Relaxed structures: Pb3ZrSn2O9

In Pb3ZrSn2O9, a fraction x of the Sn atoms was replaced by Hf. Every composition used one cell of 15 atoms with 2 of these sites, and the atoms and the lattice relaxed.

Pb3ZrSn2O9 (Amm2), relaxed in r2SCAN (VASP):
{"group": "Amm2", "cell": {"a": 4.116, "b": 17.457, "c": 5.897}, "sites": [["O", "2a", 0, 0, 0.5176], ["O", "4d", 0, 0.1731, 0.0203], ["O", "4e", 0.5, 0.0805, 0.7543], ["O", "4e", 0.5, 0.0871, 0.2436], ["O", "4e", 0.5, 0.242, 0.2702], ["Pb", "2a", 0, 0, 0.9175], ["Pb", "4d", 0, 0.1721, 0.4311], ["Sn", "4e", 0.5, 0.1661, 0.9832], ["Zr", "2b", 0.5, 0, 0.4695]]}

Pb3ZrHf2O9 (Amm2), relaxed in r2SCAN (VASP):
{"group": "Amm2", "cell": {"a": 4.118, "b": 17.553, "c": 5.956}, "sites": [["Hf", "4e", 0.5, 0.1666, 0.978], ["O", "2a", 0, 0, 0.5238], ["O", "4d", 0, 0.1693, 0.0189], ["O", "4e", 0.5, 0.0793, 0.7616], ["O", "4e", 0.5, 0.0887, 0.2559], ["O", "4e", 0.5, 0.2453, 0.2604], ["Pb", "2a", 0, 0, 0.9194], ["Pb", "4d", 0, 0.1695, 0.4216], ["Zr", "2b", 0.5, 0, 0.4735]]}
